Computed properties of CaAlIn (P-4m2)

CaAlIn was derived from ScAl2 (Fd-3m) by replacing Sc by Ca, then making a 2 + 2 superlattice of Al and In (001) planes.

Method
Structure relaxed by r2SCAN in the program VASP. Relaxed separately: PBEsol (VASP) and the machine-learned potential PET-OMat-S.

Computing times, on virtual CPUs of a shared Intel Xeon server
Method | k-points | One run
r2SCAN (VASP) | 6×6×4 | not given
r2SCAN (GPAW) | 6×6×4 | 4.2 min on 8 CPUs
PBEsol (VASP) | 6×6×4 | not given
PET-OMat-S | n/a | under 1 s on 1 CPU
One run is the wall time to compute the 12-atom cell from scratch, at fixed geometry with those k-points, plus any analysis of its bands, orbitals and charges, which differs between methods.

The density of states is a broadened average over interpolated bands, and can be 20% or more from the value at the Fermi level itself. The k-mesh alone can make changes of about 3% in the density of states, so its trend here is hardly resolved.

Structure
data_CaAlIn
_symmetry_space_group_name_H-M 'P-4m2'
_symmetry_Int_Tables_number 115
_cell_length_a 5.872
_cell_length_b 5.872
_cell_length_c 8.348
_cell_angle_alpha 90
_cell_angle_beta 90
_cell_angle_gamma 90
loop_
_atom_site_label
_atom_site_fract_x
_atom_site_fract_y
_atom_site_fract_z
In1 0.2523 0 0.3615
Al1 0.5 0.2561 0.1119
Ca1 0 0.5 0.2409
Ca2 0.5 0.5 0.5
Ca3 0 0 0

Stability
At 0 K, PET-OMat-S finds no imaginary vibration in a supercell of 48 atoms.

Properties
Method | Formation energy (eV/atom) | Volume per atom (Å³) | Bulk modulus (GPa) | Density of states within 0.4 eV of E_F (states/eV per atom)
r2SCAN | −0.391 | 23.99 | n/a | 0.46
PBEsol | −0.354 | 23.46 | n/a | 0.50
PET-OMat-S | −0.336 | 24.63 | 41 | n/a

It has no band gap in r2SCAN.